Relaxed structures: Sr3LaIn4

In Sr3LaIn4, a fraction x of the Sr atoms was replaced by Ba. Every composition used one cell of 16 atoms with 6 of these sites, and the atoms and the lattice relaxed.

Sr3LaIn4 (P4/mmm), relaxed in r2SCAN:
{"group": "P4/mmm", "cell": {"a": 4.0, "c": 16.391}, "sites": [["In", "2h", 0.5, 0.5, 0.1284], ["In", "2h", 0.5, 0.5, 0.3818], ["La", "1b", 0, 0, 0.5], ["Sr", "1a", 0, 0, 0], ["Sr", "2g", 0, 0, 0.2545]]}

Sr3LaIn4 (P4/mmm), relaxed in PBEsol:
{"group": "P4/mmm", "cell": {"a": 3.939, "c": 16.168}, "sites": [["In", "2h", 0.5, 0.5, 0.1282], ["In", "2h", 0.5, 0.5, 0.3819], ["La", "1b", 0, 0, 0.5], ["Sr", "1a", 0, 0, 0], ["Sr", "2g", 0, 0, 0.2545]]}

Sr3LaIn4 (P4/mmm), relaxed in HSE06:
{"group": "P4/mmm", "cell": {"a": 4.005, "c": 16.46}, "sites": [["In", "2h", 0.5, 0.5, 0.1291], ["In", "2h", 0.5, 0.5, 0.383], ["La", "1b", 0, 0, 0.5], ["Sr", "1a", 0, 0, 0], ["Sr", "2g", 0, 0, 0.2552]]}

Sr3LaIn4 (P4/mmm), relaxed in HSEsol:
{"group": "P4/mmm", "cell": {"a": 3.949, "c": 16.246}, "sites": [["In", "2h", 0.5, 0.5, 0.129], ["In", "2h", 0.5, 0.5, 0.3824], ["La", "1b", 0, 0, 0.5], ["Sr", "1a", 0, 0, 0], ["Sr", "2g", 0, 0, 0.2549]]}

BaSr2LaIn4 (I4/mmm), relaxed in PBEsol:
{"group": "I4/mmm", "cell": {"a": 5.681, "c": 32.241}, "sites": [["Ba", "4e", 0, 0, 0.1234], ["In", "8g", 0, 0.5, 0.0559], ["In", "8g", 0, 0.5, 0.1894], ["La", "2a", 0, 0, 0], ["La", "2b", 0, 0, 0.5], ["Sr", "4e", 0, 0, 0.252], ["Sr", "4e", 0, 0, 0.3771]]}

BaSr2LaIn4 (I4/mmm), relaxed in HSE06:
{"group": "I4/mmm", "cell": {"a": 5.787, "c": 32.802}, "sites": [["Ba", "4e", 0, 0, 0.123], ["In", "8g", 0, 0.5, 0.0551], ["In", "8g", 0, 0.5, 0.1895], ["La", "2a", 0, 0, 0], ["La", "2b", 0, 0, 0.5], ["Sr", "4e", 0, 0, 0.2521], ["Sr", "4e", 0, 0, 0.3774]]}

BaSr2LaIn4 (I4/mmm), relaxed in HSEsol:
{"group": "I4/mmm", "cell": {"a": 5.704, "c": 32.373}, "sites": [["Ba", "4e", 0, 0, 0.1231], ["In", "8g", 0, 0.5, 0.0554], ["In", "8g", 0, 0.5, 0.1895], ["La", "2a", 0, 0, 0], ["La", "2b", 0, 0, 0.5], ["Sr", "4e", 0, 0, 0.2522], ["Sr", "4e", 0, 0, 0.3772]]}

Ba3Sr3La2In8 (I4/mmm), relaxed in PBEsol:
{"group": "I4/mmm", "cell": {"a": 5.695, "c": 32.634}, "sites": [["Ba", "2a", 0, 0, 0], ["Ba", "4e", 0, 0, 0.372], ["In", "8g", 0, 0.5, 0.0635], ["In", "8g", 0, 0.5, 0.1948], ["La", "4e", 0, 0, 0.2482], ["Sr", "2b", 0, 0, 0.5], ["Sr", "4e", 0, 0, 0.1289]]}

Ba3Sr3La2In8 (I4/mmm), relaxed in HSE06:
{"group": "I4/mmm", "cell": {"a": 5.798, "c": 33.259}, "sites": [["Ba", "2a", 0, 0, 0], ["Ba", "4e", 0, 0, 0.3715], ["In", "8g", 0, 0.5, 0.0638], ["In", "8g", 0, 0.5, 0.1955], ["La", "4e", 0, 0, 0.2479], ["Sr", "2b", 0, 0, 0.5], ["Sr", "4e", 0, 0, 0.1293]]}

Ba3Sr3La2In8 (I4/mmm), relaxed in HSEsol:
{"group": "I4/mmm", "cell": {"a": 5.718, "c": 32.788}, "sites": [["Ba", "2a", 0, 0, 0], ["Ba", "4e", 0, 0, 0.3717], ["In", "8g", 0, 0.5, 0.0637], ["In", "8g", 0, 0.5, 0.1952], ["La", "4e", 0, 0, 0.248], ["Sr", "2b", 0, 0, 0.5], ["Sr", "4e", 0, 0, 0.1291]]}

Ba5SrLa2In8 (I4/mmm), relaxed in PBEsol:
{"group": "I4/mmm", "cell": {"a": 5.762, "c": 32.895}, "sites": [["Ba", "2b", 0, 0, 0.5], ["Ba", "4e", 0, 0, 0.1272], ["Ba", "4e", 0, 0, 0.3702], ["In", "8g", 0, 0.5, 0.0609], ["In", "8g", 0, 0.5, 0.1972], ["La", "4e", 0, 0, 0.2496], ["Sr", "2a", 0, 0, 0]]}

Ba5SrLa2In8 (I4/mmm), relaxed in HSE06:
{"group": "I4/mmm", "cell": {"a": 5.884, "c": 33.412}, "sites": [["Ba", "2b", 0, 0, 0.5], ["Ba", "4e", 0, 0, 0.1273], ["Ba", "4e", 0, 0, 0.3699], ["In", "8g", 0, 0.5, 0.0606], ["In", "8g", 0, 0.5, 0.1981], ["La", "4e", 0, 0, 0.2495], ["Sr", "2a", 0, 0, 0]]}

Ba5SrLa2In8 (I4/mmm), relaxed in HSEsol:
{"group": "I4/mmm", "cell": {"a": 5.799, "c": 32.943}, "sites": [["Ba", "2b", 0, 0, 0.5], ["Ba", "4e", 0, 0, 0.1272], ["Ba", "4e", 0, 0, 0.3701], ["In", "8g", 0, 0.5, 0.0604], ["In", "8g", 0, 0.5, 0.1978], ["La", "4e", 0, 0, 0.2495], ["Sr", "2a", 0, 0, 0]]}

Ba3LaIn4 (P4/mmm), relaxed in r2SCAN:
{"group": "P4/mmm", "cell": {"a": 4.175, "c": 16.837}, "sites": [["Ba", "1a", 0, 0, 0], ["Ba", "2g", 0, 0, 0.2601], ["In", "2h", 0.5, 0.5, 0.1273], ["In", "2h", 0.5, 0.5, 0.3973], ["La", "1b", 0, 0, 0.5]]}

Ba3LaIn4 (P4/mmm), relaxed in PBEsol:
{"group": "P4/mmm", "cell": {"a": 4.084, "c": 16.616}, "sites": [["Ba", "1a", 0, 0, 0], ["Ba", "2g", 0, 0, 0.2597], ["In", "2h", 0.5, 0.5, 0.1275], ["In", "2h", 0.5, 0.5, 0.3959], ["La", "1b", 0, 0, 0.5]]}

Ba3LaIn4 (P4/mmm), relaxed in HSE06:
{"group": "P4/mmm", "cell": {"a": 4.173, "c": 16.897}, "sites": [["Ba", "1a", 0, 0, 0], ["Ba", "2g", 0, 0, 0.2604], ["In", "2h", 0.5, 0.5, 0.1273], ["In", "2h", 0.5, 0.5, 0.3976], ["La", "1b", 0, 0, 0.5]]}

Ba3LaIn4 (P4/mmm), relaxed in HSEsol:
{"group": "P4/mmm", "cell": {"a": 4.115, "c": 16.63}, "sites": [["Ba", "1a", 0, 0, 0], ["Ba", "2g", 0, 0, 0.2598], ["In", "2h", 0.5, 0.5, 0.1266], ["In", "2h", 0.5, 0.5, 0.397], ["La", "1b", 0, 0, 0.5]]}
